Crystal record: Sn2SSeTe2 (R3m)

Sn2SSeTe2 was built from Mo2SSeTe2 (R3m; itself made from MoSe2 by substitution) by replacing Mo by Zr, then replacing Zr by Sn.

Method
rVV10: plane-wave DFT (our DFT code), gave the structure
HSE06: hybrid DFT (our DFT code), at the rVV10 geometry
r2SCAN+rVV10: meta-GGA DFT (VASP), at the rVV10 geometry

Computing times, on virtual CPUs of a shared AMD EPYC server
Method | k-points | One run
rVV10 (our DFT code) | 11×11×11 | 1.7 min on 1 CPU
r2SCAN+rVV10 (VASP) | 11×11×11 | not given
HLE17 (VASP) | 11×11×11 | not given
HISS (our DFT code) | 6×6×6 | 64 s on 4 CPUs
HSE06 (our DFT code) | 10×10×10 | 71 s on 16 CPUs
One run is the wall time to compute the 6-atom cell from scratch, at fixed geometry with those k-points, plus any analysis of its bands, orbitals and charges, which differs between methods.

A machine-learned potential finds that this structure, once disturbed, distorts and gains at least 97 meV per atom. The formation energy's elemental references include the S8 molecule. HSE06 tends to make a metal's bands too wide and its moments too large, so a GGA is often nearer to measurement. The density of states is a broadened average over interpolated bands, and can be 20% or more from the value at the Fermi level itself. The geometry comes from the rVV10 functional, which tends to make lattice constants too large, by up to about 3%.

Structure
data_Sn2SSeTe2
_symmetry_space_group_name_H-M 'R3m'
_symmetry_Int_Tables_number 160
_cell_length_a 4.083
_cell_length_b 4.083
_cell_length_c 36.18
_cell_angle_alpha 90
_cell_angle_beta 90
_cell_angle_gamma 120
loop_
_atom_site_label
_atom_site_fract_x
_atom_site_fract_y
_atom_site_fract_z
S1 0 0 0.7126
Se1 0 0 0.2205
Sn1 0 0 0.3398
Sn2 0 0 0.8351
Te1 0 0 0.1167
Te2 0 0 0.6089

Properties
Property | Method and value
Formation energy (eV/atom) | rVV10 gives −0.091
Volume per atom (Å³) | rVV10 gives 29.03
Density of states at E_F (states/eV per atom) | rVV10 gives 0.70, HSE06 gives 0.47, r2SCAN+rVV10 gives 0.60

It has no band gap in rVV10, and the states at the Fermi level are mainly Te p and Se p. It has none in HSE06 either.